Relaxed structures: Ta2AsP

One point defect at a time was put into Ta2AsP: As vacancy; Ta vacancy (next to 4 As and 2 P). The perfect cell has 36 atoms. Its lattice was held, and the atoms relaxed.

A neutral As vacancy in Ta2AsP (Imm2), 36-atom cell, relaxed in PBE:
{"group": "Imm2", "cell": {"a": 10.136, "b": 10.254, "c": 11.588}, "sites": [["As", "4c", 0.171, 0, 0.2501], ["As", "4d", 0, 0.1687, 0.7502], ["As", "8e", 0.1676, 0.3322, 0.2489], ["P", "2a", 0, 0, 0.4993], ["P", "4c", 0.1628, 0.5, 0.9964], ["P", "4d", 0, 0.3353, 0.4998], ["P", "8e", 0.1674, 0.1676, 0.0002], ["Ta", "2a", 0, 0, 0.9206], ["Ta", "2b", 0, 0.5, 0.1623], ["Ta", "4c", 0.1661, 0, 0.6621], ["Ta", "4c", 0.1667, 0.5, 0.4207], ["Ta", "4d", 0, 0.1649, 0.1617], ["Ta", "4d", 0, 0.3333, 0.9214], ["Ta", "8e", 0.1645, 0.3351, 0.6619], ["Ta", "8e", 0.167, 0.1664, 0.4216]]}

A neutral Ta vacancy (next to 4 As and 2 P) in Ta2AsP (Imm2), 36-atom cell, relaxed in PBE:
{"group": "Imm2", "cell": {"a": 10.136, "b": 10.254, "c": 11.588}, "sites": [["As", "2b", 0, 0.5, 0.749], ["As", "4c", 0.1682, 0, 0.2505], ["As", "4d", 0, 0.1683, 0.7512], ["As", "8e", 0.1595, 0.3362, 0.2466], ["P", "2a", 0, 0, 0.4995], ["P", "4c", 0.1684, 0.5, 0.0055], ["P", "4d", 0, 0.3355, 0.4975], ["P", "8e", 0.1646, 0.1686, 0.9993], ["Ta", "2a", 0, 0, 0.9209], ["Ta", "4c", 0.1655, 0, 0.6628], ["Ta", "4c", 0.1718, 0.5, 0.4194], ["Ta", "4d", 0, 0.1643, 0.1628], ["Ta", "4d", 0, 0.3361, 0.9224], ["Ta", "8e", 0.1676, 0.3318, 0.6615], ["Ta", "8e", 0.1681, 0.1662, 0.4206]]}
